Relaxed structures: CdHgZn4Te6

One point defect at a time was put into CdHgZn4Te6: Hg-on-Te antisite (site 1 of 6); Zn-on-Te antisite (site 5 of 6). The perfect cell has 36 atoms. Its lattice was held, and the atoms relaxed.

CdHgZn4Te6 (P3m1), relaxed in PBE (Quantum ESPRESSO):
{"group": "P3m1", "cell": {"a": 4.462, "c": 22.152}, "sites": [["Cd", "1b", "1/3", "2/3", 0.1579], ["Hg", "1c", "2/3", "1/3", 0.3372], ["Te", "1b", "1/3", "2/3", 0.029], ["Te", "1b", "1/3", "2/3", 0.3895], ["Te", "1b", "1/3", "2/3", 0.7089], ["Te", "1c", "2/3", "1/3", 0.2089], ["Te", "1c", "2/3", "1/3", 0.5488], ["Te", "1c", "2/3", "1/3", 0.8689], ["Zn", "1b", "1/3", "2/3", 0.5104], ["Zn", "1b", "1/3", "2/3", 0.8301], ["Zn", "1c", "2/3", "1/3", 0.6701], ["Zn", "1c", "2/3", "1/3", 0.9902]]}

A neutral Hg-on-Te antisite (site 1 of 6) in CdHgZn4Te6 (P3m1), 36-atom cell, spin-polarized, relaxed in PBE (Quantum ESPRESSO):
{"group": "P31m", "cell": {"a": 7.728, "c": 22.152}, "sites": [["Cd", "3c", 0, 0.3323, 0.8423], ["Hg", "1a", 0, 0, 0.1328], ["Hg", "1a", 0, 0, 0.6617], ["Hg", "2b", "1/3", "2/3", 0.6635], ["Te", "1a", 0, 0, 0.4521], ["Te", "1a", 0, 0, 0.7914], ["Te", "2b", "1/3", "2/3", 0.1316], ["Te", "2b", "1/3", "2/3", 0.451], ["Te", "2b", "1/3", "2/3", 0.7923], ["Te", "3c", 0, 0.3315, 0.2905], ["Te", "3c", 0, 0.3347, 0.6111], ["Te", "3c", 0, 0.3371, 0.9725], ["Zn", "1a", 0, 0, 0.3311], ["Zn", "1a", 0, 0, 0.9972], ["Zn", "2b", "1/3", "2/3", 0.0114], ["Zn", "2b", "1/3", "2/3", 0.3294], ["Zn", "3c", 0, 0.3342, 0.4899], ["Zn", "3c", 0, 0.3377, 0.1689]]}

A neutral Zn-on-Te antisite (site 5 of 6) in CdHgZn4Te6 (P3m1), 36-atom cell, relaxed in PBE (Quantum ESPRESSO):
{"group": "P31m", "cell": {"a": 7.728, "c": 22.152}, "sites": [["Cd", "3c", 0, 0.3737, 0.8474], ["Hg", "1a", 0, 0, 0.7078], ["Hg", "2b", "1/3", "2/3", 0.6251], ["Te", "1a", 0, 0, 0.1307], ["Te", "1a", 0, 0, 0.4462], ["Te", "2b", "1/3", "2/3", 0.1329], ["Te", "2b", "1/3", "2/3", 0.4494], ["Te", "2b", "1/3", "2/3", 0.7827], ["Te", "3c", 0, 0.2912, 0.6076], ["Te", "3c", 0, 0.3338, 0.2902], ["Te", "3c", 0, 0.3362, 0.9743], ["Zn", "1a", 0, 0, 0.0103], ["Zn", "1a", 0, 0, 0.3275], ["Zn", "1a", 0, 0, 0.8264], ["Zn", "2b", "1/3", "2/3", 0.0137], ["Zn", "2b", "1/3", "2/3", 0.3294], ["Zn", "3c", 0, 0.3301, 0.4879], ["Zn", "3c", 0, 0.3324, 0.1707]]}
